Relaxed structures: Mg8Au3Bi2

Films of Mg8Au3Bi2 with (010) faces were cut to different thicknesses. Each has the bulk's composition, and bare surfaces. Indices refer to the conventional cell of the ordered crystal (Cmmm). The in-plane lattice was held at the bulk's, and all atoms relaxed.

Mg8Au3Bi2 (Cmmm), relaxed in PBEsol:
{"group": "Cmmm", "cell": {"a": 9.019, "b": 14.596, "c": 4.511}, "sites": [["Au", "2c", 0, 0.5, 0.5], ["Au", "4g", 0.2426, 0.5, 0], ["Bi", "4j", 0, 0.2423, 0.5], ["Mg", "4i", 0, 0.1051, 0], ["Mg", "4i", 0, 0.3808, 0], ["Mg", "8q", 0.2498, 0.1122, 0.5]]}

The (010) surface of Mg8Au3Bi2 (Cmmm), 7.3 Å film, relaxed in r2SCAN:
13
Lattice="4.5293 0 0 0 9.0519 0 0 0 20.0722" pbc="T T F"
Bi 2.265 4.526 6.524
Mg 0 4.526 8.402
Mg 0 0 8.48
Mg 2.265 2.366 8.454
Mg 2.265 6.686 8.454
Au 2.265 0 10.036
Au 0 2.268 10.036
Au 0 6.784 10.036
Mg 0 0 11.592
Mg 2.265 2.366 11.619
Mg 2.265 6.686 11.619
Mg 0 4.526 11.67
Bi 2.265 4.526 13.548

The (010) surface of Mg8Au3Bi2 (Cmmm), 7.3 Å film, relaxed in PBEsol:
13
Lattice="4.5115 0 0 0 9.0189 0 0 0 20.0722" pbc="T T F"
Bi 2.256 4.509 6.519
Mg 0 0 8.447
Mg 2.256 2.35 8.45
Mg 0 4.509 8.424
Mg 2.256 6.669 8.45
Au 2.256 0 10.036
Au 0 2.236 10.036
Au 0 6.783 10.036
Mg 0 0 11.625
Mg 2.256 2.35 11.622
Mg 0 4.509 11.648
Mg 2.256 6.669 11.622
Bi 2.256 4.509 13.553

The (010) surface of Mg8Au3Bi2 (Cmmm), 14.6 Å film, relaxed in r2SCAN:
26
Lattice="4.5293 0 0 0 9.0519 0 0 0 27.3702" pbc="T T F"
Bi 2.265 4.526 6.571
Mg 0 4.526 8.399
Mg 0 0 8.457
Mg 2.265 2.388 8.475
Mg 2.265 6.664 8.475
Au 2.265 0 9.859
Au 0 2.211 10.093
Au 0 6.841 10.093
Mg 0 4.526 11.528
Mg 2.265 2.199 11.687
Mg 2.265 6.852 11.687
Mg 0 0 11.783
Bi 2.265 4.526 13.523
Bi 2.265 0 13.847
Mg 0 4.526 15.587
Mg 2.265 2.327 15.683
Mg 2.265 6.725 15.683
Mg 0 0 15.842
Au 0 2.315 17.277
Au 0 6.737 17.277
Au 2.265 4.526 17.511
Mg 2.265 2.138 18.895
Mg 0 4.526 18.913
Mg 2.265 6.914 18.895
Mg 0 0 18.971
Bi 2.265 0 20.799

The (010) surface of Mg8Au3Bi2 (Cmmm), 14.6 Å film, relaxed in PBEsol:
26
Lattice="4.5115 0 0 0 9.0189 0 0 0 27.3702" pbc="T T F"
Bi 2.256 4.509 6.546
Mg 0 0 8.429
Mg 0 4.509 8.415
Mg 2.256 2.377 8.469
Mg 2.256 6.642 8.469
Au 2.256 0 9.889
Au 0 2.185 10.079
Au 0 6.834 10.079
Mg 0 4.509 11.516
Mg 2.256 2.203 11.684
Mg 2.256 6.816 11.684
Mg 0 0 11.789
Bi 2.256 4.509 13.53
Bi 2.256 0 13.841
Mg 0 4.509 15.581
Mg 2.256 2.306 15.686
Mg 2.256 6.712 15.686
Mg 0 0 15.854
Au 0 2.324 17.291
Au 0 6.695 17.291
Au 2.256 4.509 17.482
Mg 2.256 2.132 18.901
Mg 0 4.509 18.941
Mg 2.256 6.886 18.901
Mg 0 0 18.956
Bi 2.256 0 20.824

The (010) surface of Mg8Au3Bi2 (Cmmm), 21.9 Å film, relaxed in r2SCAN:
39
Lattice="4.5293 0 0 0 9.0519 0 0 0 34.6682" pbc="T T F"
Bi 2.265 4.526 6.584
Mg 0 0 8.447
Mg 0 4.526 8.403
Mg 2.265 2.375 8.477
Mg 2.265 6.677 8.477
Au 2.265 0 9.854
Au 0 2.21 10.105
Au 0 6.842 10.105
Mg 0 4.526 11.564
Mg 2.265 2.203 11.699
Mg 2.265 6.849 11.699
Mg 0 0 11.783
Bi 2.265 4.526 13.542
Bi 2.265 0 13.824
Mg 0 4.526 15.593
Mg 2.265 2.27 15.703
Mg 2.265 6.782 15.703
Mg 0 0 15.811
Au 0 2.322 17.334
Au 2.265 4.526 17.334
Au 0 6.73 17.334
Mg 0 0 18.857
Mg 2.265 2.27 18.965
Mg 2.265 6.782 18.965
Mg 0 4.526 19.075
Bi 2.265 0 20.845
Bi 2.265 4.526 21.126
Mg 0 0 22.885
Mg 2.265 2.203 22.969
Mg 2.265 6.849 22.969
Mg 0 4.526 23.105
Au 0 2.21 24.563
Au 0 6.842 24.563
Au 2.265 0 24.814
Mg 0 0 26.221
Mg 2.265 2.375 26.191
Mg 2.265 6.677 26.191
Mg 0 4.526 26.265
Bi 2.265 4.526 28.084

The (010) surface of Mg8Au3Bi2 (Cmmm), 21.9 Å film, relaxed in PBEsol:
39
Lattice="4.5115 0 0 0 9.0189 0 0 0 34.6682" pbc="T T F"
Bi 2.256 4.509 6.561
Mg 0 0 8.423
Mg 0 4.509 8.418
Mg 2.256 2.364 8.47
Mg 2.256 6.655 8.47
Au 2.256 0 9.886
Au 0 2.185 10.089
Au 0 6.834 10.089
Mg 0 4.509 11.551
Mg 2.256 2.21 11.694
Mg 2.256 6.809 11.694
Mg 0 0 11.788
Bi 2.256 4.509 13.555
Bi 2.256 0 13.814
Mg 0 4.509 15.588
Mg 2.256 2.251 15.709
Mg 2.256 6.768 15.709
Mg 0 0 15.82
Au 0 2.33 17.334
Au 2.256 4.509 17.334
Au 0 6.688 17.334
Mg 0 0 18.849
Mg 2.256 2.251 18.96
Mg 2.256 6.768 18.96
Mg 0 4.509 19.081
Bi 2.256 0 20.855
Bi 2.256 4.509 21.113
Mg 0 0 22.88
Mg 2.256 2.21 22.974
Mg 2.256 6.809 22.974
Mg 0 4.509 23.118
Au 0 2.185 24.579
Au 0 6.834 24.579
Au 2.256 0 24.782
Mg 0 0 26.245
Mg 2.256 2.364 26.198
Mg 0 4.509 26.25
Mg 2.256 6.655 26.198
Bi 2.256 4.509 28.107
